Relaxed structures: TiRh5

A uniaxial stress strained TiRh5 along [001]. Positive strain is tensile. The atoms and the rest of the lattice relaxed, so that the only stress is the imposed one.

TiRh5 (Cmmm), relaxed in optB88-vdW (VASP):
{"group": "Cmmm", "cell": {"a": 3.83, "b": 11.575, "c": 3.839}, "sites": [["Rh", "2c", 0, 0.5, 0.5], ["Rh", "4i", 0, 0.3362, 0], ["Rh", "4j", 0, 0.1671, 0.5], ["Ti", "2a", 0, 0, 0]]}

TiRh5 (Cmmm), relaxed in r2SCAN+SOC (our DFT code):
{"group": "Cmmm", "cell": {"a": 3.803, "b": 11.499, "c": 3.814}, "sites": [["Rh", "2c", 0, 0.5, 0.5], ["Rh", "4i", 0, 0.336, 0], ["Rh", "4j", 0, 0.1674, 0.5], ["Ti", "2a", 0, 0, 0]]}

TiRh5 (Cmmm), relaxed in r2SCAN-L (VASP):
{"group": "Cmmm", "cell": {"a": 3.83, "b": 11.575, "c": 3.84}, "sites": [["Rh", "2c", 0, 0.5, 0.5], ["Rh", "4i", 0, 0.3361, 0], ["Rh", "4j", 0, 0.1672, 0.5], ["Ti", "2a", 0, 0, 0]]}

TiRh5 (Cmmm), -2% uniaxial strain along [001], relaxed in r2SCAN (our DFT code):
{"group": "Cmmm", "cell": {"a": 3.833, "b": 11.564, "c": 3.738}, "sites": [["Rh", "2c", 0, 0.5, 0.5], ["Rh", "4i", 0, 0.3355, 0], ["Rh", "4j", 0, 0.1669, 0.5], ["Ti", "2a", 0, 0, 0]]}

TiRh5 (Cmmm), -2% uniaxial strain along [001], relaxed in PBEsol (our DFT code):
{"group": "Cmmm", "cell": {"a": 3.814, "b": 11.506, "c": 3.713}, "sites": [["Rh", "2c", 0, 0.5, 0.5], ["Rh", "4i", 0, 0.3349, 0], ["Rh", "4j", 0, 0.1669, 0.5], ["Ti", "2a", 0, 0, 0]]}

TiRh5 (Cmmm), -2% uniaxial strain along [001], relaxed in HSE06 (our DFT code):
{"group": "Cmmm", "cell": {"a": 3.81, "b": 11.481, "c": 3.732}, "sites": [["Rh", "2c", 0, 0.5, 0.5], ["Rh", "4i", 0, 0.3368, 0], ["Rh", "4j", 0, 0.1667, 0.5], ["Ti", "2a", 0, 0, 0]]}

TiRh5 (Cmmm), -2% uniaxial strain along [001], relaxed in HISS (our DFT code):
{"group": "Cmmm", "cell": {"a": 3.795, "b": 11.441, "c": 3.727}, "sites": [["Rh", "2c", 0, 0.5, 0.5], ["Rh", "4i", 0, 0.3373, 0], ["Rh", "4j", 0, 0.1666, 0.5], ["Ti", "2a", 0, 0, 0]]}

TiRh5 (Cmmm), -2% uniaxial strain along [001], relaxed in LDA (SIESTA):
{"group": "Cmmm", "cell": {"a": 3.793, "b": 11.441, "c": 3.69}, "sites": [["Rh", "2c", 0, 0.5, 0.5], ["Rh", "4i", 0, 0.3349, 0], ["Rh", "4j", 0, 0.1668, 0.5], ["Ti", "2a", 0, 0, 0]]}

TiRh5 (Cmmm), -1% uniaxial strain along [001], relaxed in r2SCAN (our DFT code):
{"group": "Cmmm", "cell": {"a": 3.817, "b": 11.53, "c": 3.776}, "sites": [["Rh", "2c", 0, 0.5, 0.5], ["Rh", "4i", 0, 0.3358, 0], ["Rh", "4j", 0, 0.1671, 0.5], ["Ti", "2a", 0, 0, 0]]}

TiRh5 (Cmmm), -1% uniaxial strain along [001], relaxed in PBEsol (our DFT code):
{"group": "Cmmm", "cell": {"a": 3.799, "b": 11.471, "c": 3.751}, "sites": [["Rh", "2c", 0, 0.5, 0.5], ["Rh", "4i", 0, 0.3351, 0], ["Rh", "4j", 0, 0.1671, 0.5], ["Ti", "2a", 0, 0, 0]]}

TiRh5 (Cmmm), -1% uniaxial strain along [001], relaxed in HSE06 (our DFT code):
{"group": "Cmmm", "cell": {"a": 3.794, "b": 11.454, "c": 3.77}, "sites": [["Rh", "2c", 0, 0.5, 0.5], ["Rh", "4i", 0, 0.3372, 0], ["Rh", "4j", 0, 0.1671, 0.5], ["Ti", "2a", 0, 0, 0]]}

TiRh5 (Cmmm), -1% uniaxial strain along [001], relaxed in HISS (our DFT code):
{"group": "Cmmm", "cell": {"a": 3.779, "b": 11.413, "c": 3.765}, "sites": [["Rh", "2c", 0, 0.5, 0.5], ["Rh", "4i", 0, 0.3375, 0], ["Rh", "4j", 0, 0.1668, 0.5], ["Ti", "2a", 0, 0, 0]]}

TiRh5 (Cmmm), -1% uniaxial strain along [001], relaxed in LDA (SIESTA):
{"group": "Cmmm", "cell": {"a": 3.778, "b": 11.404, "c": 3.728}, "sites": [["Rh", "2c", 0, 0.5, 0.5], ["Rh", "4i", 0, 0.3351, 0], ["Rh", "4j", 0, 0.1671, 0.5], ["Ti", "2a", 0, 0, 0]]}

TiRh5 (Cmmm), +1% uniaxial strain along [001], relaxed in r2SCAN (our DFT code):
{"group": "Cmmm", "cell": {"a": 3.789, "b": 11.465, "c": 3.852}, "sites": [["Rh", "2c", 0, 0.5, 0.5], ["Rh", "4i", 0, 0.3363, 0], ["Rh", "4j", 0, 0.1675, 0.5], ["Ti", "2a", 0, 0, 0]]}

TiRh5 (Cmmm), +1% uniaxial strain along [001], relaxed in PBEsol (our DFT code):
{"group": "Cmmm", "cell": {"a": 3.772, "b": 11.404, "c": 3.826}, "sites": [["Rh", "2c", 0, 0.5, 0.5], ["Rh", "4i", 0, 0.3355, 0], ["Rh", "4j", 0, 0.1675, 0.5], ["Ti", "2a", 0, 0, 0]]}

TiRh5 (Cmmm), +1% uniaxial strain along [001], relaxed in HSE06 (our DFT code):
{"group": "Cmmm", "cell": {"a": 3.764, "b": 11.401, "c": 3.846}, "sites": [["Rh", "2c", 0, 0.5, 0.5], ["Rh", "4i", 0, 0.3377, 0], ["Rh", "4j", 0, 0.1675, 0.5], ["Ti", "2a", 0, 0, 0]]}

TiRh5 (Cmmm), +1% uniaxial strain along [001], relaxed in HISS (our DFT code):
{"group": "Cmmm", "cell": {"a": 3.751, "b": 11.359, "c": 3.841}, "sites": [["Rh", "2c", 0, 0.5, 0.5], ["Rh", "4i", 0, 0.338, 0], ["Rh", "4j", 0, 0.1673, 0.5], ["Ti", "2a", 0, 0, 0]]}

TiRh5 (Cmmm), +1% uniaxial strain along [001], relaxed in LDA (SIESTA):
{"group": "Cmmm", "cell": {"a": 3.749, "b": 11.337, "c": 3.803}, "sites": [["Rh", "2c", 0, 0.5, 0.5], ["Rh", "4i", 0, 0.3355, 0], ["Rh", "4j", 0, 0.1675, 0.5], ["Ti", "2a", 0, 0, 0]]}

TiRh5 (Cmmm), +2% uniaxial strain along [001], relaxed in r2SCAN (our DFT code):
{"group": "Cmmm", "cell": {"a": 3.775, "b": 11.434, "c": 3.89}, "sites": [["Rh", "2c", 0, 0.5, 0.5], ["Rh", "4i", 0, 0.3366, 0], ["Rh", "4j", 0, 0.1677, 0.5], ["Ti", "2a", 0, 0, 0]]}

TiRh5 (Cmmm), +2% uniaxial strain along [001], relaxed in PBEsol (our DFT code):
{"group": "Cmmm", "cell": {"a": 3.759, "b": 11.372, "c": 3.864}, "sites": [["Rh", "2c", 0, 0.5, 0.5], ["Rh", "4i", 0, 0.3358, 0], ["Rh", "4j", 0, 0.1677, 0.5], ["Ti", "2a", 0, 0, 0]]}

TiRh5 (Cmmm), +2% uniaxial strain along [001], relaxed in optB88-vdW (VASP):
{"group": "Cmmm", "cell": {"a": 3.803, "b": 11.51, "c": 3.916}, "sites": [["Rh", "2c", 0, 0.5, 0.5], ["Rh", "4i", 0, 0.3367, 0], ["Rh", "4j", 0, 0.1674, 0.5], ["Ti", "2a", 0, 0, 0]]}

TiRh5 (Cmmm), +2% uniaxial strain along [001], relaxed in r2SCAN+SOC (our DFT code):
{"group": "Cmmm", "cell": {"a": 3.776, "b": 11.436, "c": 3.891}, "sites": [["Rh", "2c", 0, 0.5, 0.5], ["Rh", "4i", 0, 0.3365, 0], ["Rh", "4j", 0, 0.1677, 0.5], ["Ti", "2a", 0, 0, 0]]}

TiRh5 (Cmmm), +2% uniaxial strain along [001], relaxed in r2SCAN-L (VASP):
{"group": "Cmmm", "cell": {"a": 3.802, "b": 11.508, "c": 3.917}, "sites": [["Rh", "2c", 0, 0.5, 0.5], ["Rh", "4i", 0, 0.3367, 0], ["Rh", "4j", 0, 0.1675, 0.5], ["Ti", "2a", 0, 0, 0]]}

TiRh5 (Cmmm), +2% uniaxial strain along [001], relaxed in HSE06 (our DFT code):
{"group": "Cmmm", "cell": {"a": 3.75, "b": 11.376, "c": 3.884}, "sites": [["Rh", "2c", 0, 0.5, 0.5], ["Rh", "4i", 0, 0.3379, 0], ["Rh", "4j", 0, 0.1676, 0.5], ["Ti", "2a", 0, 0, 0]]}

TiRh5 (Cmmm), +2% uniaxial strain along [001], relaxed in HISS (our DFT code):
{"group": "Cmmm", "cell": {"a": 3.737, "b": 11.334, "c": 3.879}, "sites": [["Rh", "2c", 0, 0.5, 0.5], ["Rh", "4i", 0, 0.3382, 0], ["Rh", "4j", 0, 0.1674, 0.5], ["Ti", "2a", 0, 0, 0]]}

TiRh5 (Cmmm), +2% uniaxial strain along [001], relaxed in LDA (SIESTA):
{"group": "Cmmm", "cell": {"a": 3.736, "b": 11.305, "c": 3.841}, "sites": [["Rh", "2c", 0, 0.5, 0.5], ["Rh", "4i", 0, 0.3358, 0], ["Rh", "4j", 0, 0.1676, 0.5], ["Ti", "2a", 0, 0, 0]]}

TiRh5 (Cmmm), +2% uniaxial strain along [001], other dimensions held, relaxed in r2SCAN (our DFT code):
{"group": "Cmmm", "cell": {"a": 3.803, "b": 11.496, "c": 3.89}, "sites": [["Rh", "2c", 0, 0.5, 0.5], ["Rh", "4i", 0, 0.3365, 0], ["Rh", "4j", 0, 0.1677, 0.5], ["Ti", "2a", 0, 0, 0]]}

TiRh5 (Cmmm), +2% uniaxial strain along [001], other dimensions held, relaxed in PBEsol (our DFT code):
{"group": "Cmmm", "cell": {"a": 3.785, "b": 11.437, "c": 3.864}, "sites": [["Rh", "2c", 0, 0.5, 0.5], ["Rh", "4i", 0, 0.3357, 0], ["Rh", "4j", 0, 0.1677, 0.5], ["Ti", "2a", 0, 0, 0]]}

TiRh5 (Cmmm), +2% uniaxial strain along [001], other dimensions held, relaxed in HSE06 (our DFT code):
{"group": "Cmmm", "cell": {"a": 3.778, "b": 11.427, "c": 3.884}, "sites": [["Rh", "2c", 0, 0.5, 0.5], ["Rh", "4i", 0, 0.3379, 0], ["Rh", "4j", 0, 0.1675, 0.5], ["Ti", "2a", 0, 0, 0]]}

TiRh5 (Cmmm), +2% uniaxial strain along [001], other dimensions held, relaxed in HISS (our DFT code):
{"group": "Cmmm", "cell": {"a": 3.765, "b": 11.384, "c": 3.879}, "sites": [["Rh", "2c", 0, 0.5, 0.5], ["Rh", "4i", 0, 0.3383, 0], ["Rh", "4j", 0, 0.1673, 0.5], ["Ti", "2a", 0, 0, 0]]}

TiRh5 (Cmmm), +2% uniaxial strain along [001], other dimensions held, relaxed in LDA (SIESTA):
{"group": "Cmmm", "cell": {"a": 3.763, "b": 11.37, "c": 3.841}, "sites": [["Rh", "2c", 0, 0.5, 0.5], ["Rh", "4i", 0, 0.3357, 0], ["Rh", "4j", 0, 0.1677, 0.5], ["Ti", "2a", 0, 0, 0]]}
